Relaxed structures: Ca2PbO4

In Ca2PbO4, a fraction x of the Pb atoms was replaced by Sn. Every composition used one cell of 14 atoms with 2 of these sites, and the atoms and the lattice relaxed.

Ca2PbO4 (Pbam), relaxed in PBE (VASP):
{"group": "Pbam", "cell": {"a": 5.893, "b": 9.928, "c": 3.424}, "sites": [["Ca", "4h", 0.0721, 0.3186, 0.5], ["O", "4g", 0.14, 0.7988, 0], ["O", "4h", 0.2419, 0.0469, 0.5], ["Pb", "2a", 0, 0, 0]]}

Ca2PbO4 (Pbam), relaxed in PBE+D3 (CP2K):
{"group": "Pbam", "cell": {"a": 5.881, "b": 9.911, "c": 3.402}, "sites": [["Ca", "4h", 0.0726, 0.3188, 0.5], ["O", "4g", 0.1396, 0.7985, 0], ["O", "4h", 0.242, 0.0468, 0.5], ["Pb", "2a", 0, 0, 0]]}

Ca4SnPbO8 (P2/m), relaxed in PBE+D3 (CP2K):
{"group": "P2/m", "cell": {"a": 5.846, "b": 3.357, "c": 9.847, "beta": 90.32}, "sites": [["Ca", "2n", 0.0729, 0.5, 0.3221], ["Ca", "2n", 0.4275, 0.5, 0.8146], ["O", "2m", 0.1384, 0, 0.7968], ["O", "2m", 0.363, 0, 0.3068], ["O", "2n", 0.2434, 0.5, 0.0482], ["O", "2n", 0.2709, 0.5, 0.5475], ["Pb", "1a", 0, 0, 0], ["Sn", "1g", 0.5, 0, 0.5]]}

Ca2SnO4 (Pbam), relaxed in PBE+D3 (CP2K):
{"group": "Pbam", "cell": {"a": 5.807, "b": 9.783, "c": 3.314}, "sites": [["Ca", "4h", 0.0718, 0.3183, 0.5], ["O", "4g", 0.1365, 0.8054, 0], ["O", "4h", 0.2305, 0.0488, 0.5], ["Sn", "2a", 0, 0, 0]]}
